Relaxed structures: NbW2Mo

In NbW2Mo, every W atom was replaced by Co or Ru. Each began in the structure of NbW2Mo, and the atoms and the lattice relaxed within its symmetry.

NbW2Mo (P4mm), relaxed in PBEsol (VASP):
{"group": "P4mm", "cell": {"a": 3.172, "c": 6.359}, "sites": [["Mo", "1a", 0, 0, 0.4962], ["Nb", "1b", 0.5, 0.5, 0.7485], ["W", "1a", 0, 0, 0.0044], ["W", "1b", 0.5, 0.5, 0.2509]]}

NbW2Mo (P4mm), relaxed in PBE (Quantum ESPRESSO):
{"group": "P4mm", "cell": {"a": 3.202, "c": 6.423}, "sites": [["Mo", "1a", 0, 0, 0.4959], ["Nb", "1b", 0.5, 0.5, 0.7485], ["W", "1a", 0, 0, 0.0047], ["W", "1b", 0.5, 0.5, 0.2509]]}

NbW2Mo (P4mm), relaxed in r2SCAN (VASP):
{"group": "P4mm", "cell": {"a": 3.188, "c": 6.404}, "sites": [["Mo", "1a", 0, 0, 0.494], ["Nb", "1b", 0.5, 0.5, 0.7493], ["W", "1a", 0, 0, 0.0067], ["W", "1b", 0.5, 0.5, 0.2499]]}

NbRu2Mo (P4mm), relaxed in PBE (Quantum ESPRESSO):
{"group": "P4mm", "cell": {"a": 3.187, "c": 6.179}, "sites": [["Mo", "1a", 0, 0, 0.4792], ["Nb", "1b", 0.5, 0.5, 0.7634], ["Ru", "1a", 0, 0, 0.9792], ["Ru", "1b", 0.5, 0.5, 0.2782]]}

NbRu2Mo (P4mm), relaxed in r2SCAN (VASP):
{"group": "P4mm", "cell": {"a": 3.177, "c": 6.193}, "sites": [["Mo", "1a", 0, 0, 0.4771], ["Nb", "1b", 0.5, 0.5, 0.763], ["Ru", "1a", 0, 0, 0.9802], ["Ru", "1b", 0.5, 0.5, 0.2797]]}

NbCo2Mo (P4mm), held on the lattice of NbW2Mo, spin-polarized, relaxed in PBEsol (VASP):
{"group": "P4mm", "cell": {"a": 3.172, "c": 6.359}, "sites": [["Co", "1a", 0, 0, 0.9946], ["Co", "1b", 0.5, 0.5, 0.2759], ["Mo", "1a", 0, 0, 0.4565], ["Nb", "1b", 0.5, 0.5, 0.773]]}
